Relaxed structures: LiZrPdAl

In LiZrPdAl, every Al atom was replaced by Ga, In or Tl. Each began in the structure of LiZrPdAl, and the atoms and the lattice relaxed within its symmetry.

LiZrPdAl (P-43m), relaxed in mBEEF (VASP):
{"group": "P-43m", "cell": {"a": 6.318}, "sites": [["Al", "4e", 0.2509, 0.2509, 0.2509], ["Li", "1a", 0, 0, 0], ["Li", "3d", 0, 0, 0.5], ["Pd", "1b", 0.5, 0.5, 0.5], ["Pd", "3c", 0, 0.5, 0.5], ["Zr", "4e", 0.2459, 0.2459, 0.7541]]}

LiZrPdGa (P-43m), relaxed in PBEsol (VASP):
{"group": "P-43m", "cell": {"a": 6.28}, "sites": [["Ga", "4e", 0.2426, 0.2426, 0.2426], ["Li", "1a", 0, 0, 0], ["Li", "3d", 0, 0, 0.5], ["Pd", "1b", 0.5, 0.5, 0.5], ["Pd", "3c", 0, 0.5, 0.5], ["Zr", "4e", 0.2491, 0.2491, 0.7509]]}

LiZrPdIn (P-43m), relaxed in PBEsol (VASP):
{"group": "P-43m", "cell": {"a": 6.497}, "sites": [["In", "4e", 0.2413, 0.2413, 0.2413], ["Li", "1a", 0, 0, 0], ["Li", "3d", 0, 0, 0.5], ["Pd", "1b", 0.5, 0.5, 0.5], ["Pd", "3c", 0, 0.5, 0.5], ["Zr", "4e", 0.2575, 0.2575, 0.7425]]}

LiZrPdIn (P-43m), relaxed in mBEEF (VASP):
{"group": "P-43m", "cell": {"a": 6.523}, "sites": [["In", "4e", 0.2414, 0.2414, 0.2414], ["Li", "1a", 0, 0, 0], ["Li", "3d", 0, 0, 0.5], ["Pd", "1b", 0.5, 0.5, 0.5], ["Pd", "3c", 0, 0.5, 0.5], ["Zr", "4e", 0.2588, 0.2588, 0.7412]]}

LiZrPdTl (P-43m), relaxed in PBEsol (VASP):
{"group": "P-43m", "cell": {"a": 6.537}, "sites": [["Li", "1a", 0, 0, 0], ["Li", "3d", 0, 0, 0.5], ["Pd", "1b", 0.5, 0.5, 0.5], ["Pd", "3c", 0, 0.5, 0.5], ["Tl", "4e", 0.2357, 0.2357, 0.2357], ["Zr", "4e", 0.2622, 0.2622, 0.7378]]}

LiZrPdTl (P-43m), relaxed in mBEEF (VASP):
{"group": "P-43m", "cell": {"a": 6.559}, "sites": [["Li", "1a", 0, 0, 0], ["Li", "3d", 0, 0, 0.5], ["Pd", "1b", 0.5, 0.5, 0.5], ["Pd", "3c", 0, 0.5, 0.5], ["Tl", "4e", 0.2346, 0.2346, 0.2346], ["Zr", "4e", 0.2642, 0.2642, 0.7358]]}

LiZrPdGa (P-43m), held on the lattice of LiZrPdAl, relaxed in r2SCAN (VASP):
{"group": "P-43m", "cell": {"a": 6.363}, "sites": [["Ga", "4e", 0.2424, 0.2424, 0.2424], ["Li", "1a", 0, 0, 0], ["Li", "3d", 0, 0, 0.5], ["Pd", "1b", 0.5, 0.5, 0.5], ["Pd", "3c", 0, 0.5, 0.5], ["Zr", "4e", 0.2511, 0.2511, 0.7489]]}

LiZrPdGa (P-43m), held on the lattice of LiZrPdAl, relaxed in PBEsol (VASP):
{"group": "P-43m", "cell": {"a": 6.321}, "sites": [["Ga", "4e", 0.2431, 0.2431, 0.2431], ["Li", "1a", 0, 0, 0], ["Li", "3d", 0, 0, 0.5], ["Pd", "1b", 0.5, 0.5, 0.5], ["Pd", "3c", 0, 0.5, 0.5], ["Zr", "4e", 0.2506, 0.2506, 0.7494]]}

LiZrPdGa (P-43m), held on the lattice of LiZrPdAl, relaxed in mBEEF (VASP):
{"group": "P-43m", "cell": {"a": 6.318}, "sites": [["Ga", "4e", 0.2429, 0.2429, 0.2429], ["Li", "1a", 0, 0, 0], ["Li", "3d", 0, 0, 0.5], ["Pd", "1b", 0.5, 0.5, 0.5], ["Pd", "3c", 0, 0.5, 0.5], ["Zr", "4e", 0.2505, 0.2505, 0.7495]]}
